Crystal record: CoTeO2F2 (C2/c)

The starting structure is that of SbFeO2F2 (C2/c), with Fe replaced by Co, and Sb replaced by Te.

Method
VASP relaxed the atoms and the lattice in PBE+U, with PBE PAW potentials (O, F, Co, Te), a 520 eV cutoff, Gaussian smearing of 0.05 eV, U = 3.32 eV on Co d and 5×5×5 k-points along the computed cell's own vectors. r2SCAN was run once at that geometry, with no U, from the same starting spins. The spins are collinear and spin–orbit coupling is left out, so no moment has an orbital part. An atom's moment is the part within a sphere round it, so the atoms' moments needn't add up to the cell's. In a test, such moments on V to Ni lay typically 0.2 to 0.4 μB from measured ordered moments. In a test, a search of spin orders like the one below ended with antiparallel spins for three in four known antiferromagnets, and with parallel ones for seven in eight ferromagnets.

Computing times, on virtual CPUs of a shared Intel Xeon server
Method | k-points | Work | Runs | Total CPU time
PBE+U (VASP) | 5×5×5 | 1 cell of 12 atoms, relaxed | 8 | 13 h
r2SCAN (VASP) | 5×5×5 | 1 cell of 12 atoms, fixed geometry | 1 | 14 h
A total includes any relaxation, mostly from another method's geometry, and further runs for band edges, spin states, other properties or references, whose cells and meshes can differ.

The PBE+U formation energy is against the pure elements, each relaxed by the same method but with no U on Co. It includes the fitted corrections of Wang et al. (2021) that the Materials Project uses: −0.687 eV for each O, −0.462 eV for each F and −1.638 eV for each Co. In a test on known compounds, such values lay typically 0.05 eV per atom from measured enthalpies, and over 0.18 in one case of ten. It doesn't show whether the crystal is stable against other compounds.

Structure
The crystal is monoclinic (C2/c). Its 12-atom cell in JSON:
{"lattice_angstrom": [[6.025, -2.6024, -0.2775], [6.025, 2.6024, -0.2775], [-1.5832, 0.0, 5.0398]], "species": ["O", "O", "O", "O", "F", "F", "F", "F", "Co", "Co", "Te", "Te"], "fractional": [[0.0099, 0.1799, 0.9921], [0.8201, 0.9901, 0.5079], [0.9901, 0.8201, 0.0079], [0.1799, 0.0099, 0.4921], [0.5984, 0.753, 0.1268], [0.247, 0.4016, 0.3732], [0.4016, 0.247, 0.8732], [0.753, 0.5984, 0.6268], [0.0, 0.5, 0.0], [0.5, 0.0, 0.5], [0.8183, 0.1817, 0.25], [0.1817, 0.8183, 0.75]]}

Spin moments in μB, in the same order of atoms:
PBE+U: 0.02 −0.02 0.02 −0.02 0.00 0.00 0.00 0.00 2.77 −2.77 0.00 0.00
r2SCAN: 0.03 −0.03 0.03 −0.03 0.00 0.00 0.00 0.00 2.74 −2.74 0.00 0.00

Results
Property | Method and value
Net spin moment of the 12-atom cell | PBE+U gives 0.00 μB, r2SCAN gives 0.00 μB
Formation energy | PBE+U gives −1.923 eV/atom
Volume | PBE+U gives 12.98 Å³ per atom

In PBE+U the state given has antiparallel spins that cancel, and a gap at the computed k-points. Its spins started with sizes of 4 μB on Co. The crystal was first relaxed from a start with parallel spins, and two other patterns of signs were then tried at that geometry. The lower lay 8 meV per atom of Co below the first state, so it was relaxed in its turn and is the one given. The first had parallel spins, with a net moment of 6.00 μB for this cell. So small a difference leaves the true order open. The relaxation kept the symmetry of the atoms and their starting spins. Any distortions of under 0.02 Å were then averaged out.